Relaxed structures: Co3CuAl2

Hydrostatic pressure was applied to Co3CuAl2. The atoms and the lattice relaxed at each pressure.

Co3CuAl2 (P3m1), spin-polarized, relaxed in r2SCAN (VASP) (doubtful):
{"group": "P3m1", "cell": {"a": 2.631, "c": 12.122}, "sites": [["Al", "1c", "2/3", "1/3", 0.3292], ["Al", "1c", "2/3", "1/3", 0.8339], ["Co", "1a", 0, 0, 0.0016], ["Co", "1b", "1/3", "2/3", 0.1631], ["Co", "1b", "1/3", "2/3", 0.6703], ["Cu", "1a", 0, 0, 0.5018]]}

Co3CuAl2 (P3m1), at 1.5 GPa, spin-polarized, relaxed in PBEsol (Quantum ESPRESSO):
{"group": "P3m1", "cell": {"a": 2.596, "c": 11.882}, "sites": [["Al", "1c", "2/3", "1/3", 0.3268], ["Al", "1c", "2/3", "1/3", 0.8354], ["Co", "1a", 0, 0, 0.0034], ["Co", "1b", "1/3", "2/3", 0.1609], ["Co", "1b", "1/3", "2/3", 0.6717], ["Cu", "1a", 0, 0, 0.5019]]}

Co3CuAl2 (P3m1), at 1.5 GPa, spin-polarized, relaxed in r2SCAN (VASP) (doubtful):
{"group": "P3m1", "cell": {"a": 2.622, "c": 12.087}, "sites": [["Al", "1c", "2/3", "1/3", 0.3294], ["Al", "1c", "2/3", "1/3", 0.8339], ["Co", "1a", 0, 0, 0.0016], ["Co", "1b", "1/3", "2/3", 0.1632], ["Co", "1b", "1/3", "2/3", 0.6703], ["Cu", "1a", 0, 0, 0.5018]]}

Co3CuAl2 (P3m1), at 3 GPa, spin-polarized, relaxed in PBEsol (Quantum ESPRESSO):
{"group": "P3m1", "cell": {"a": 2.588, "c": 11.848}, "sites": [["Al", "1c", "2/3", "1/3", 0.3269], ["Al", "1c", "2/3", "1/3", 0.8353], ["Co", "1a", 0, 0, 0.0032], ["Co", "1b", "1/3", "2/3", 0.161], ["Co", "1b", "1/3", "2/3", 0.6717], ["Cu", "1a", 0, 0, 0.5019]]}

Co3CuAl2 (P3m1), at 3 GPa, spin-polarized, relaxed in r2SCAN (VASP) (doubtful):
{"group": "P3m1", "cell": {"a": 2.613, "c": 12.053}, "sites": [["Al", "1c", "2/3", "1/3", 0.3295], ["Al", "1c", "2/3", "1/3", 0.8338], ["Co", "1a", 0, 0, 0.0016], ["Co", "1b", "1/3", "2/3", 0.1632], ["Co", "1b", "1/3", "2/3", 0.6703], ["Cu", "1a", 0, 0, 0.5017]]}

Co3CuAl2 (P3m1), at 4.5 GPa, spin-polarized, relaxed in PBEsol (Quantum ESPRESSO):
{"group": "P3m1", "cell": {"a": 2.581, "c": 11.814}, "sites": [["Al", "1c", "2/3", "1/3", 0.327], ["Al", "1c", "2/3", "1/3", 0.8351], ["Co", "1a", 0, 0, 0.0031], ["Co", "1b", "1/3", "2/3", 0.1612], ["Co", "1b", "1/3", "2/3", 0.6717], ["Cu", "1a", 0, 0, 0.5019]]}

Co3CuAl2 (P3m1), at 4.5 GPa, spin-polarized, relaxed in r2SCAN (VASP) (doubtful):
{"group": "P3m1", "cell": {"a": 2.605, "c": 12.021}, "sites": [["Al", "1c", "2/3", "1/3", 0.3296], ["Al", "1c", "2/3", "1/3", 0.8337], ["Co", "1a", 0, 0, 0.0015], ["Co", "1b", "1/3", "2/3", 0.1632], ["Co", "1b", "1/3", "2/3", 0.6703], ["Cu", "1a", 0, 0, 0.5017]]}

Co3CuAl2 (P3m1), at 6 GPa, spin-polarized, relaxed in PBEsol (Quantum ESPRESSO):
{"group": "P3m1", "cell": {"a": 2.573, "c": 11.778}, "sites": [["Al", "1c", "2/3", "1/3", 0.3271], ["Al", "1c", "2/3", "1/3", 0.835], ["Co", "1a", 0, 0, 0.0029], ["Co", "1b", "1/3", "2/3", 0.1613], ["Co", "1b", "1/3", "2/3", 0.6718], ["Cu", "1a", 0, 0, 0.5019]]}

Co3CuAl2 (P3m1), at 6 GPa, spin-polarized, relaxed in r2SCAN (VASP) (doubtful):
{"group": "P3m1", "cell": {"a": 2.597, "c": 11.989}, "sites": [["Al", "1c", "2/3", "1/3", 0.3297], ["Al", "1c", "2/3", "1/3", 0.8336], ["Co", "1a", 0, 0, 0.0015], ["Co", "1b", "1/3", "2/3", 0.1632], ["Co", "1b", "1/3", "2/3", 0.6703], ["Cu", "1a", 0, 0, 0.5017]]}
